Relaxed structures: TiSi3O8

One point defect at a time was put into TiSi3O8: Si vacancy (site 1 of 2); Ti vacancy; O interstitial. The perfect cell has 48 atoms. Its lattice was held, and the atoms relaxed.

A neutral Si vacancy (site 1 of 2) in TiSi3O8 (P2/m), 48-atom cell, spin-polarized, relaxed in PBEsol:
{"group": "C2/m", "cell": {"a": 8.586, "b": 10.92, "c": 9.663, "beta": 116.3}, "sites": [["O", "4i", 0.008, 0, 0.3293], ["O", "4i", 0.0178, 0.5, 0.3371], ["O", "4i", 0.2246, 0.5, 0.1446], ["O", "4i", 0.2352, 0, 0.1497], ["O", "8j", 0.0091, 0.2522, 0.3334], ["O", "8j", 0.0471, 0.3759, 0.9058], ["O", "8j", 0.0538, 0.1382, 0.8999], ["O", "8j", 0.1939, 0.1256, 0.6076], ["O", "8j", 0.1964, 0.3752, 0.6083], ["O", "8j", 0.2229, 0.248, 0.1468], ["Si", "2b", 0, 0.5, 0], ["Si", "4g", 0, 0.2442, 0], ["Si", "8j", 0.1298, 0.3782, 0.7638], ["Si", "8j", 0.1305, 0.1256, 0.7643], ["Ti", "4f", 0.25, 0.25, 0.5], ["Ti", "4i", 0.2464, 0, 0.4981]]}

A neutral Ti vacancy in TiSi3O8 (P2/m), 48-atom cell, spin-polarized, relaxed in PBEsol:
{"group": "C2/m", "cell": {"a": 8.586, "b": 10.92, "c": 9.663, "beta": 116.3}, "sites": [["O", "4i", 0.0241, 0, 0.8599], ["O", "4i", 0.031, 0.5, 0.8597], ["O", "4i", 0.2391, 0.5, 0.6717], ["O", "4i", 0.2476, 0, 0.6708], ["O", "8j", 0.0255, 0.2511, 0.8589], ["O", "8j", 0.052, 0.3739, 0.3909], ["O", "8j", 0.0566, 0.1262, 0.3825], ["O", "8j", 0.2018, 0.1257, 0.0938], ["O", "8j", 0.2035, 0.3754, 0.0966], ["O", "8j", 0.2403, 0.2487, 0.6699], ["Si", "4e", 0.25, 0.25, 0], ["Si", "4i", 0.248, 0, 0.9975], ["Si", "8j", 0.1168, 0.3762, 0.2416], ["Si", "8j", 0.1209, 0.1248, 0.2378], ["Ti", "2d", 0, 0.5, 0.5], ["Ti", "4h", 0, 0.2249, 0.5]]}

A neutral O interstitial in TiSi3O8 (P2/m), 48-atom cell, relaxed in PBEsol:
49
Lattice="4.293 5.46 -0.0028 4.293 -5.46 -0.0028 -4.2875 0 -8.6602" pbc="T T T"
Si -2.126 -1.337 -8.653
Si 2.167 1.392 -8.656
O -1.346 2.758 -7.871
O -1.333 -2.702 -7.802
O -1.33 0.025 -7.818
O 2.963 0.031 -7.821
O 0.8 1.372 -7.494
O 0.8 4.144 -7.494
O 0.851 -4.066 -7.415
O 0.851 -1.338 -7.415
Si -0.054 2.758 -6.75
Si 0.024 -2.702 -6.584
Si 0.014 0.029 -6.602
Si 4.307 0.026 -6.605
O 3.549 -1.369 -5.809
O -0.723 -1.318 -5.761
O -0.744 1.424 -5.806
O 3.57 1.374 -5.763
O 1.498 2.758 -5.709
O 1.28 -2.702 -5.268
O 1.283 0.05 -5.276
O 5.576 0.006 -5.279
O 0.852 2.758 -4.458
Ti 2.176 -4.068 -4.314
Ti 2.176 -1.337 -4.314
Ti 2.182 1.388 -4.301
Ti 2.182 4.128 -4.301
O -1.191 0.031 -3.378
O 3.102 0.024 -3.381
O 3.153 2.758 -3.399
O 3.062 -2.702 -3.333
O 0.838 -1.328 -2.855
O 5.131 1.384 -2.858
O 5.139 -1.3 -2.755
O 0.846 1.355 -2.752
Si 4.341 2.758 -2.065
Si 4.321 -2.702 -2.007
Si 0.035 0.022 -2.023
Si 4.328 0.034 -2.025
O 3.472 -4.07 -1.207
O 3.472 -1.334 -1.207
O 3.479 1.395 -1.241
O 3.479 4.121 -1.241
O 5.63 -2.702 -0.797
O 1.354 0.017 -0.801
O 5.647 0.038 -0.804
O 5.65 2.758 -0.822
Si 6.436 -1.321 -0.011
Si 2.143 1.377 -0.008
